Relaxed structures: LiO

Hydrostatic pressure was applied to LiO. The atoms and the lattice relaxed at each pressure.

LiO (P-6m2), relaxed in r2SCAN (VASP):
{"group": "P-6m2", "cell": {"a": 3.087, "c": 3.933}, "sites": [["Li", "1a", 0, 0, 0], ["Li", "1d", "1/3", "2/3", 0.5], ["O", "2i", "2/3", "1/3", 0.195]]}

LiO (P-6m2), relaxed in WC (ABINIT):
{"group": "P-6m2", "cell": {"a": 3.116, "c": 3.93}, "sites": [["Li", "1a", 0, 0, 0], ["Li", "1d", "1/3", "2/3", 0.5], ["O", "2i", "2/3", "1/3", 0.1935]]}

LiO (P-6m2), at 4 GPa, relaxed in r2SCAN (VASP):
{"group": "P-6m2", "cell": {"a": 3.044, "c": 3.88}, "sites": [["Li", "1a", 0, 0, 0], ["Li", "1d", "1/3", "2/3", 0.5], ["O", "2i", "2/3", "1/3", 0.1971]]}

LiO (P-6m2), at 4 GPa, relaxed in PBEsol (VASP):
{"group": "P-6m2", "cell": {"a": 3.059, "c": 3.863}, "sites": [["Li", "1a", 0, 0, 0], ["Li", "1d", "1/3", "2/3", 0.5], ["O", "2i", "2/3", "1/3", 0.1969]]}

LiO (P-6m2), at 4 GPa, relaxed in WC (ABINIT):
{"group": "P-6m2", "cell": {"a": 3.065, "c": 3.871}, "sites": [["Li", "1a", 0, 0, 0], ["Li", "1d", "1/3", "2/3", 0.5], ["O", "2i", "2/3", "1/3", 0.1959]]}

LiO (P-6m2), at 8 GPa, relaxed in r2SCAN (VASP):
{"group": "P-6m2", "cell": {"a": 3.009, "c": 3.835}, "sites": [["Li", "1a", 0, 0, 0], ["Li", "1d", "1/3", "2/3", 0.5], ["O", "2i", "2/3", "1/3", 0.1989]]}

LiO (P-6m2), at 8 GPa, relaxed in PBEsol (VASP):
{"group": "P-6m2", "cell": {"a": 3.019, "c": 3.817}, "sites": [["Li", "1a", 0, 0, 0], ["Li", "1d", "1/3", "2/3", 0.5], ["O", "2i", "2/3", "1/3", 0.1989]]}

LiO (P-6m2), at 8 GPa, relaxed in WC (ABINIT):
{"group": "P-6m2", "cell": {"a": 3.024, "c": 3.823}, "sites": [["Li", "1a", 0, 0, 0], ["Li", "1d", "1/3", "2/3", 0.5], ["O", "2i", "2/3", "1/3", 0.1979]]}

LiO (P-6m2), at 12 GPa, relaxed in r2SCAN (VASP):
{"group": "P-6m2", "cell": {"a": 2.976, "c": 3.799}, "sites": [["Li", "1a", 0, 0, 0], ["Li", "1d", "1/3", "2/3", 0.5], ["O", "2i", "2/3", "1/3", 0.2003]]}

LiO (P-6m2), at 12 GPa, relaxed in PBEsol (VASP):
{"group": "P-6m2", "cell": {"a": 2.984, "c": 3.777}, "sites": [["Li", "1a", 0, 0, 0], ["Li", "1d", "1/3", "2/3", 0.5], ["O", "2i", "2/3", "1/3", 0.2005]]}

LiO (P-6m2), at 12 GPa, relaxed in WC (ABINIT):
{"group": "P-6m2", "cell": {"a": 2.989, "c": 3.781}, "sites": [["Li", "1a", 0, 0, 0], ["Li", "1d", "1/3", "2/3", 0.5], ["O", "2i", "2/3", "1/3", 0.1996]]}
